Relaxed structures: SrAl2Te4

In SrAl2Te4, a fraction x of the Al atoms was replaced by Ga. Every composition used one cell of 7 atoms with 2 of these sites, and the atoms and the lattice relaxed.

SrAl2Te4 (I422), relaxed in r2SCAN+D3(BJ):
{"group": "I422", "cell": {"a": 8.304, "c": 6.681}, "sites": [["Al", "4c", 0, 0.5, 0], ["Sr", "2a", 0, 0, 0], ["Te", "8j", 0.1726, 0.3274, 0.75]]}

SrAlGaTe4 (I222), relaxed in r2SCAN:
{"group": "I222", "cell": {"a": 6.725, "b": 8.348, "c": 8.401}, "sites": [["Al", "2c", 0, 0, 0.5], ["Ga", "2d", 0, 0.5, 0], ["Sr", "2a", 0, 0, 0], ["Te", "8k", 0.2492, 0.1723, 0.6709]]}

SrAlGaTe4 (I222), relaxed in PBEsol:
{"group": "I222", "cell": {"a": 6.633, "b": 8.162, "c": 8.207}, "sites": [["Al", "2c", 0, 0, 0.5], ["Ga", "2d", 0, 0.5, 0], ["Sr", "2a", 0, 0, 0], ["Te", "8k", 0.2493, 0.1778, 0.6767]]}

SrAlGaTe4 (I222), relaxed in r2SCAN+D3(BJ):
{"group": "I222", "cell": {"a": 6.686, "b": 8.255, "c": 8.304}, "sites": [["Al", "2c", 0, 0, 0.5], ["Ga", "2d", 0, 0.5, 0], ["Sr", "2a", 0, 0, 0], ["Te", "8k", 0.2491, 0.1742, 0.6729]]}

SrGa2Te4 (I422), relaxed in r2SCAN:
{"group": "I422", "cell": {"a": 8.35, "c": 6.731}, "sites": [["Ga", "4c", 0, 0.5, 0], ["Sr", "2a", 0, 0, 0], ["Te", "8j", 0.1724, 0.3276, 0.75]]}

SrGa2Te4 (I422), relaxed in PBEsol:
{"group": "I422", "cell": {"a": 8.167, "c": 6.624}, "sites": [["Ga", "4c", 0, 0.5, 0], ["Sr", "2a", 0, 0, 0], ["Te", "8j", 0.1782, 0.3218, 0.75]]}

SrGa2Te4 (I422), relaxed in r2SCAN+D3(BJ):
{"group": "I422", "cell": {"a": 8.255, "c": 6.689}, "sites": [["Ga", "4c", 0, 0.5, 0], ["Sr", "2a", 0, 0, 0], ["Te", "8j", 0.1744, 0.3256, 0.75]]}
